Computed properties of V3Cr3Sn2 (R-3)

This crystal was derived from V3Sn (Pm-3n) by making a 2 + 2 superlattice of V and Cr (111) planes.

How was it computed?
We optimised the atoms and lattice with plane-wave r2SCAN in our DFT code, keeping the symmetry. For comparison we relaxed it with the hybrid HSE06 (our DFT code), PBEsol (our DFT code) and the machine-learned potential SevenNet-0.

Computing times, on virtual CPUs of a shared AMD EPYC server
Method | k-points | One run
r2SCAN (our DFT code) | 5×5×5 | 90 s on 1 CPU
r2SCAN (VASP) | 5×5×5 | not given
PBEsol (our DFT code) | 5×5×5 | 45 s on 1 CPU
r2SCAN+rVV10 (our DFT code) | 5×5×5 | 62 s on 1 CPU
HSE06 (our DFT code) | 5×5×5 | 60 s on 8 CPUs
SevenNet-0 | n/a | under 1 s on 1 CPU
One run is the wall time to compute the 16-atom cell from scratch, at fixed geometry with those k-points, plus any analysis of its bands, orbitals and charges, which differs between methods.

The properties listed below are for a state with no moment on Cr. HSE06 tends to make a metal's bands too wide and its moments too large, so a GGA is often nearer to measurement. The density of states is a broadened average over interpolated bands, and can be 20% or more from the value at the Fermi level itself.

Where are the atoms?
The crystal is trigonal, R-3 (No. 148, hexagonal axes), with a = 6.848 Å, c = 16.723 Å. Its sites are Cr 18f (0.2504, 0.0004, 0.1249); V 18f (0.3289, 0.4137, 0.0432); Sn 3a (0, 0, 0), 3b (0, 0, 1/2), 6c (0, 0, 0.2486).

What does the calculation predict?
Method | Formation energy (eV/atom) | Volume per atom (Å³) | Bulk modulus (GPa) | Density of states within 0.4 eV of E_F (states/eV per atom)
r2SCAN | 0.147 | 14.15 | n/a | 0.69
HSE06 | 0.434 | 13.94 | n/a | 0.44
PBEsol | 0.010 | 13.90 | n/a | 0.74
SevenNet-0 | 0.026 | 14.33 | 166 | n/a

It has no band gap in r2SCAN, and the states at the Fermi level are mainly Cr d and V d. It has none in HSE06 either.

What is known of its stability?
At 0 K, PBEsol finds no imaginary vibration at the zone centre. In r2SCAN it is unstable against its elements.